Relaxed structures: Nb2TiC3

In Nb2TiC3, every Ti atom was replaced by Zr, Hf or Ta. Each began in the structure of Nb2TiC3, and the atoms and the lattice relaxed within its symmetry.

Nb2TiC3 (Immm), relaxed in r2SCAN (our DFT code):
{"group": "Immm", "cell": {"a": 3.137, "b": 4.433, "c": 9.406}, "sites": [["C", "2b", 0, 0.5, 0.5], ["C", "4j", 0, 0.5, 0.1629], ["Nb", "4i", 0, 0, 0.1649], ["Ti", "2c", 0, 0, 0.5]]}

Nb2TiC3 (Immm), relaxed in SOGGA (VASP):
{"group": "Immm", "cell": {"a": 3.106, "b": 4.39, "c": 9.311}, "sites": [["C", "2b", 0, 0.5, 0.5], ["C", "4j", 0, 0.5, 0.1628], ["Nb", "4i", 0, 0, 0.1655], ["Ti", "2c", 0, 0, 0.5]]}

Nb2TiC3 (Immm), relaxed in r2SCAN+SOC (our DFT code):
{"group": "Immm", "cell": {"a": 3.137, "b": 4.432, "c": 9.407}, "sites": [["C", "2b", 0, 0.5, 0.5], ["C", "4j", 0, 0.5, 0.1629], ["Nb", "4i", 0, 0, 0.165], ["Ti", "2c", 0, 0, 0.5]]}

Nb2TiC3 (Immm), relaxed in HSE06 (our DFT code):
{"group": "Immm", "cell": {"a": 3.117, "b": 4.405, "c": 9.348}, "sites": [["C", "2b", 0, 0.5, 0.5], ["C", "4j", 0, 0.5, 0.1624], ["Nb", "4i", 0, 0, 0.1648], ["Ti", "2c", 0, 0, 0.5]]}

Nb2ZrC3 (Immm), relaxed in SOGGA (VASP):
{"group": "Immm", "cell": {"a": 3.184, "b": 4.51, "c": 9.557}, "sites": [["C", "2b", 0, 0.5, 0.5], ["C", "4j", 0, 0.5, 0.1714], ["Nb", "4i", 0, 0, 0.1656], ["Zr", "2c", 0, 0, 0.5]]}

Nb2ZrC3 (Immm), relaxed in r2SCAN+SOC (our DFT code):
{"group": "Immm", "cell": {"a": 3.218, "b": 4.556, "c": 9.651}, "sites": [["C", "2b", 0, 0.5, 0.5], ["C", "4j", 0, 0.5, 0.1712], ["Nb", "4i", 0, 0, 0.1655], ["Zr", "2c", 0, 0, 0.5]]}

Nb2ZrC3 (Immm), relaxed in HSE06 (our DFT code):
{"group": "Immm", "cell": {"a": 3.199, "b": 4.526, "c": 9.595}, "sites": [["C", "2b", 0, 0.5, 0.5], ["C", "4j", 0, 0.5, 0.1712], ["Nb", "4i", 0, 0, 0.1652], ["Zr", "2c", 0, 0, 0.5]]}

Nb2HfC3 (Immm), relaxed in r2SCAN (our DFT code):
{"group": "Immm", "cell": {"a": 3.204, "b": 4.531, "c": 9.605}, "sites": [["C", "2b", 0, 0.5, 0.5], ["C", "4j", 0, 0.5, 0.1687], ["Hf", "2c", 0, 0, 0.5], ["Nb", "4i", 0, 0, 0.1654]]}

Nb2HfC3 (Immm), relaxed in SOGGA (VASP):
{"group": "Immm", "cell": {"a": 3.172, "b": 4.487, "c": 9.513}, "sites": [["C", "2b", 0, 0.5, 0.5], ["C", "4j", 0, 0.5, 0.1692], ["Hf", "2c", 0, 0, 0.5], ["Nb", "4i", 0, 0, 0.1655]]}

Nb2HfC3 (Immm), relaxed in r2SCAN+SOC (our DFT code):
{"group": "Immm", "cell": {"a": 3.203, "b": 4.529, "c": 9.603}, "sites": [["C", "2b", 0, 0.5, 0.5], ["C", "4j", 0, 0.5, 0.1686], ["Hf", "2c", 0, 0, 0.5], ["Nb", "4i", 0, 0, 0.1654]]}

Nb2HfC3 (Immm), relaxed in HSE06 (our DFT code):
{"group": "Immm", "cell": {"a": 3.189, "b": 4.508, "c": 9.565}, "sites": [["C", "2b", 0, 0.5, 0.5], ["C", "4j", 0, 0.5, 0.1694], ["Hf", "2c", 0, 0, 0.5], ["Nb", "4i", 0, 0, 0.1651]]}

Nb2TaC3 (Immm), relaxed in SOGGA (VASP):
{"group": "Immm", "cell": {"a": 3.139, "b": 4.431, "c": 9.419}, "sites": [["C", "2b", 0, 0.5, 0.5], ["C", "4j", 0, 0.5, 0.1648], ["Nb", "4i", 0, 0, 0.168], ["Ta", "2c", 0, 0, 0.5]]}

Nb2TaC3 (Immm), relaxed in r2SCAN+SOC (our DFT code):
{"group": "Immm", "cell": {"a": 3.165, "b": 4.468, "c": 9.504}, "sites": [["C", "2b", 0, 0.5, 0.5], ["C", "4j", 0, 0.5, 0.1637], ["Nb", "4i", 0, 0, 0.1683], ["Ta", "2c", 0, 0, 0.5]]}

Nb2TaC3 (Immm), relaxed in HSE06 (our DFT code):
{"group": "Immm", "cell": {"a": 3.15, "b": 4.45, "c": 9.446}, "sites": [["C", "2b", 0, 0.5, 0.5], ["C", "4j", 0, 0.5, 0.1645], ["Nb", "4i", 0, 0, 0.1684], ["Ta", "2c", 0, 0, 0.5]]}

Nb2HfC3 (Immm), held on the lattice of Nb2TiC3, relaxed in r2SCAN (our DFT code):
{"group": "Immm", "cell": {"a": 3.137, "b": 4.433, "c": 9.407}, "sites": [["C", "2b", 0, 0.5, 0.5], ["C", "4j", 0, 0.5, 0.1687], ["Hf", "2c", 0, 0, 0.5], ["Nb", "4i", 0, 0, 0.1655]]}

Nb2HfC3 (Immm), held on the lattice of Nb2TiC3, relaxed in PBEsol (our DFT code):
{"group": "Immm", "cell": {"a": 3.114, "b": 4.401, "c": 9.335}, "sites": [["C", "2b", 0, 0.5, 0.5], ["C", "4j", 0, 0.5, 0.169], ["Hf", "2c", 0, 0, 0.5], ["Nb", "4i", 0, 0, 0.1656]]}

Nb2HfC3 (Immm), held on the lattice of Nb2TiC3, relaxed in SOGGA (VASP):
{"group": "Immm", "cell": {"a": 3.106, "b": 4.39, "c": 9.311}, "sites": [["C", "2b", 0, 0.5, 0.5], ["C", "4j", 0, 0.5, 0.1692], ["Hf", "2c", 0, 0, 0.5], ["Nb", "4i", 0, 0, 0.1656]]}

Nb2HfC3 (Immm), held on the lattice of Nb2TiC3, relaxed in r2SCAN+SOC (our DFT code):
{"group": "Immm", "cell": {"a": 3.137, "b": 4.432, "c": 9.406}, "sites": [["C", "2b", 0, 0.5, 0.5], ["C", "4j", 0, 0.5, 0.1686], ["Hf", "2c", 0, 0, 0.5], ["Nb", "4i", 0, 0, 0.1655]]}

Nb2HfC3 (Immm), held on the lattice of Nb2TiC3, relaxed in HSE06 (our DFT code):
{"group": "Immm", "cell": {"a": 3.117, "b": 4.405, "c": 9.348}, "sites": [["C", "2b", 0, 0.5, 0.5], ["C", "4j", 0, 0.5, 0.1694], ["Hf", "2c", 0, 0, 0.5], ["Nb", "4i", 0, 0, 0.1652]]}
